Relaxed structures: SnSi7C8

In SnSi7C8, one Si atom in 14 (site 1 of 3) was replaced by P, Ge or In. All runs used one cell of 32 atoms, in which the atoms and the lattice relaxed.

SnSi7C8 (Fmm2), relaxed in PBEsol (GPAW):
{"group": "Fmm2", "cell": {"a": 6.287, "b": 12.586, "c": 8.88}, "sites": [["C", "8b", 0.25, 0.25, 0.2536], ["C", "8c", 0, 0.1222, 0.0006], ["C", "8c", 0, 0.14, 0.5086], ["C", "8d", 0.2286, 0, 0.7365], ["Si", "4a", 0, 0, 0.8729], ["Si", "8c", 0, 0.2448, 0.8762], ["Si", "16e", 0.2488, 0.1279, 0.6251], ["Sn", "4a", 0, 0, 0.3757]]}

P substituting for Si (site 1 of 3) in SnSi7C8 (Fmm2), 1 in 14, relaxed in r2SCAN (VASP):
{"group": "Amm2", "cell": {"a": 6.278, "b": 12.541, "c": 8.821}, "sites": [["C", "4c", 0.2277, 0, 0.7365], ["C", "4c", 0.2789, 0, 0.2411], ["C", "4d", 0, 0.1212, 0.0031], ["C", "4d", 0, 0.1407, 0.5079], ["C", "4e", 0.5, 0.1187, 0.4946], ["C", "4e", 0.5, 0.1414, 0.0097], ["C", "8f", 0.2505, 0.2488, 0.7533], ["P", "2b", 0.5, 0, 0.3715], ["Si", "2a", 0, 0, 0.8734], ["Si", "4d", 0, 0.2436, 0.8761], ["Si", "4e", 0.5, 0.2455, 0.3737], ["Si", "8f", 0.2466, 0.1269, 0.6249], ["Si", "8f", 0.2525, 0.1295, 0.126], ["Sn", "2a", 0, 0, 0.3767], ["Sn", "2b", 0.5, 0, 0.8759]]}

P substituting for Si (site 1 of 3) in SnSi7C8 (Fmm2), 1 in 14, relaxed in PBEsol (GPAW):
{"group": "Amm2", "cell": {"a": 6.285, "b": 12.558, "c": 8.834}, "sites": [["C", "4c", 0.2283, 0, 0.7368], ["C", "4c", 0.2785, 0, 0.2415], ["C", "4d", 0, 0.1211, 0.0033], ["C", "4d", 0, 0.1404, 0.5075], ["C", "4e", 0.5, 0.1185, 0.4947], ["C", "4e", 0.5, 0.141, 0.0094], ["C", "8f", 0.2504, 0.2487, 0.7532], ["P", "2b", 0.5, 0, 0.3721], ["Si", "2a", 0, 0, 0.8736], ["Si", "4d", 0, 0.2434, 0.8759], ["Si", "4e", 0.5, 0.2454, 0.3736], ["Si", "8f", 0.2472, 0.127, 0.6248], ["Si", "8f", 0.2522, 0.1294, 0.1261], ["Sn", "2a", 0, 0, 0.3768], ["Sn", "2b", 0.5, 0, 0.876]]}

Ge substituting for Si (site 1 of 3) in SnSi7C8 (Fmm2), 1 in 14, relaxed in r2SCAN (VASP):
{"group": "Amm2", "cell": {"a": 6.295, "b": 12.609, "c": 8.897}, "sites": [["C", "4c", 0.2283, 0, 0.7362], ["C", "4c", 0.264, 0, 0.231], ["C", "4d", 0, 0.123, 0.9985], ["C", "4d", 0, 0.14, 0.5097], ["C", "4e", 0.5, 0.1267, 0.5056], ["C", "4e", 0.5, 0.1397, 0.0086], ["C", "8f", 0.2496, 0.2491, 0.2543], ["Ge", "2b", 0.5, 0, 0.3731], ["Si", "2a", 0, 0, 0.8719], ["Si", "4d", 0, 0.2457, 0.8765], ["Si", "4e", 0.5, 0.2456, 0.3771], ["Si", "8f", 0.2477, 0.1287, 0.6267], ["Si", "8f", 0.2504, 0.1282, 0.1235], ["Sn", "2a", 0, 0, 0.3758], ["Sn", "2b", 0.5, 0, 0.8754]]}

Ge substituting for Si (site 1 of 3) in SnSi7C8 (Fmm2), 1 in 14, relaxed in PBEsol (GPAW):
{"group": "Amm2", "cell": {"a": 6.304, "b": 12.627, "c": 8.909}, "sites": [["C", "4c", 0.2288, 0, 0.7365], ["C", "4c", 0.2632, 0, 0.2313], ["C", "4d", 0, 0.123, 0.9986], ["C", "4d", 0, 0.1397, 0.5094], ["C", "4e", 0.5, 0.1268, 0.5059], ["C", "4e", 0.5, 0.1393, 0.0083], ["C", "8f", 0.2496, 0.2491, 0.2541], ["Ge", "2b", 0.5, 0, 0.3735], ["Si", "2a", 0, 0, 0.8723], ["Si", "4d", 0, 0.2457, 0.8762], ["Si", "4e", 0.5, 0.2456, 0.3767], ["Si", "8f", 0.248, 0.1287, 0.6267], ["Si", "8f", 0.25, 0.1282, 0.1234], ["Sn", "2a", 0, 0, 0.3759], ["Sn", "2b", 0.5, 0, 0.8754]]}

In substituting for Si (site 1 of 3) in SnSi7C8 (Fmm2), 1 in 14, spin-polarized, relaxed in r2SCAN (VASP):
{"group": "Amm2", "cell": {"a": 6.286, "b": 12.7, "c": 9.032}, "sites": [["C", "4c", 0.229, 0, 0.7368], ["C", "4c", 0.2472, 0, 0.2158], ["C", "4d", 0, 0.1256, 0.9927], ["C", "4d", 0, 0.1395, 0.512], ["C", "4e", 0.5, 0.1371, 0.5193], ["C", "4e", 0.5, 0.1383, 0.0064], ["C", "8f", 0.248, 0.2464, 0.2558], ["In", "2b", 0.5, 0, 0.3795], ["Si", "2a", 0, 0, 0.8705], ["Si", "4d", 0, 0.2488, 0.8762], ["Si", "4e", 0.5, 0.2454, 0.3786], ["Si", "8f", 0.2475, 0.1292, 0.1189], ["Si", "8f", 0.2479, 0.1308, 0.6307], ["Sn", "2a", 0, 0, 0.3782], ["Sn", "2b", 0.5, 0, 0.8749]]}

In substituting for Si (site 1 of 3) in SnSi7C8 (Fmm2), 1 in 14, spin-polarized, relaxed in PBEsol (GPAW):
{"group": "Amm2", "cell": {"a": 6.293, "b": 12.706, "c": 9.036}, "sites": [["C", "4c", 0.2295, 0, 0.7371], ["C", "4c", 0.2477, 0, 0.2169], ["C", "4d", 0, 0.1255, 0.993], ["C", "4d", 0, 0.1391, 0.5117], ["C", "4e", 0.5, 0.1367, 0.5188], ["C", "4e", 0.5, 0.1381, 0.0061], ["C", "8f", 0.2481, 0.2465, 0.2555], ["In", "2b", 0.5, 0, 0.3792], ["Si", "2a", 0, 0, 0.8712], ["Si", "4d", 0, 0.2488, 0.876], ["Si", "4e", 0.5, 0.2453, 0.3779], ["Si", "8f", 0.2474, 0.1293, 0.1191], ["Si", "8f", 0.2479, 0.1306, 0.6307], ["Sn", "2a", 0, 0, 0.3781], ["Sn", "2b", 0.5, 0, 0.8751]]}
